Computed properties of Ag3CuAu2Sn2 (Pm)

This crystal was built from Ag3CuPd2Sn2 (Pm; itself made from Ag3Sn by substitution) by replacing Pd by Au.

PBEsol: plane-wave DFT, gave the structure
PET-OMat-S: machine-learned potential, relaxed for itself
r2SCAN: meta-GGA DFT, relaxed for itself

Computing times, on virtual CPUs of a shared Intel Xeon (Granite Rapids) server
Method | k-points | One run
PBEsol | 8×8×7 | 2.6 min on 4 CPUs
r2SCAN | 8×8×7 | 1.7 min on 12 CPUs
PET-OMat-S | n/a | under 1 s on 1 CPU
One run is the wall time to compute the 8-atom cell from scratch, at fixed geometry with those k-points, plus any analysis of its bands, orbitals and charges, which differs between methods.

The density of states is a broadened average over interpolated bands, and can be 20% or more from the value at the Fermi level itself.

Method | Formation energy (eV/atom) | Volume per atom (Å³) | Bulk modulus (GPa) | Density of states at E_F (states/eV per atom)
PBEsol | −0.060 | 17.59 | n/a | 0.27
PET-OMat-S | −0.040 | 18.89 | 75 | n/a
r2SCAN | 0.002 | 18.15 | n/a | 0.26

It has no band gap in PBEsol.

At 0 K, PET-OMat-S finds no imaginary vibration in a supercell of 64 atoms.

The crystal is monoclinic (Pm). Its primitive cell in POSCAR format:
Ag3CuAu2Sn2
1.0
5.0049 0 -0.0125
0 4.6971 0
-0.0205 0 5.985
Cu Au Ag Sn
1 2 3 2
Direct
0.8419 0.5 0.7532
0.1551 0 0.7491
0.8286 0.5 0.2468
0.3228 0.5 0.9977
0.6769 0 0.5019
0.1725 0 0.2518
0.6763 0 0.9905
0.3259 0.5 0.509